Ru4Cu3O12 (Im-3)

The starting structure is a calculated one from the Alexandria database (agm005583240).

Method
Our DFT code relaxed the cell in r2SCAN, with our DFT code's soft PAW datasets, plane waves to 500 eV, Gaussian smearing of 0.1 eV. A copy was also relaxed with PBEsol (our DFT code), the machine-learned potential SevenNet-0 and the hybrid HSE06 (our DFT code).

Computing times, on virtual CPUs of a shared AMD EPYC server
Method | k-points | One run
r2SCAN (our DFT code) | 6×6×6 | 54 s on 1 CPU
r2SCAN (VASP) | 6×6×6 | not given
PBEsol (our DFT code) | 6×6×6 | 38 s on 1 CPU
TM (VASP) | 6×6×6 | not given
r2SCAN+rVV10 (our DFT code) | 6×6×6 | 36 s on 1 CPU
HSE06 (our DFT code) | 6×6×6 | 3.1 min on 8 CPUs
HISS (our DFT code) | 6×6×6 | 2.1 min on 8 CPUs
SevenNet-0 | n/a | under 1 s on 1 CPU
One run is the wall time to compute the 19-atom cell from scratch, at fixed geometry with those k-points, plus any analysis of its bands, orbitals and charges, which differs between methods.

HSE06 tends to make a metal's bands too wide and its moments too large, so a GGA is often nearer to measurement. The density of states is a broadened average over interpolated bands, and can be 20% or more from the value at the Fermi level itself.

Structure
The crystal is cubic (Im-3). Its primitive cell in POSCAR format:
Ru4Cu3O12
1.0
-3.6528 3.6528 3.6528
3.6528 -3.6528 3.6528
3.6528 3.6528 -3.6528
O Cu Ru
12 3 4
Direct
0.1768 0.6851 0.862
0.8232 0.3149 0.138
0.8232 0.6851 0.5083
0.1768 0.3149 0.4917
0.3149 0.138 0.8232
0.6851 0.862 0.1768
0.3149 0.4917 0.1768
0.6851 0.5083 0.8232
0.4917 0.1768 0.3149
0.5083 0.8232 0.6851
0.138 0.8232 0.3149
0.862 0.1768 0.6851
0.5 0.5 0
0.5 0 0.5
0 0.5 0.5
0.5 0 0
0.5 0.5 0.5
0 0.5 0
0 0 0.5

Properties
Formation energy (eV/atom): r2SCAN gives −0.992, PBEsol gives −0.919, SevenNet-0 gives −0.840, HSE06 gives −0.723
Bulk modulus (GPa): PBEsol gives 254, SevenNet-0 gives 213
Density of states within 0.4 eV of E_F (states/eV per atom): r2SCAN gives 0.66, PBEsol gives 0.71, HSE06 gives 0.24
Shear modulus (GPa): PBEsol gives 101, SevenNet-0 gives 53

PBEsol+DMFT in the program w2dynamics has no result, as it moved more charge than its fixed density allows.

Stability
At 0 K, PBEsol finds no imaginary vibration at the zone centre.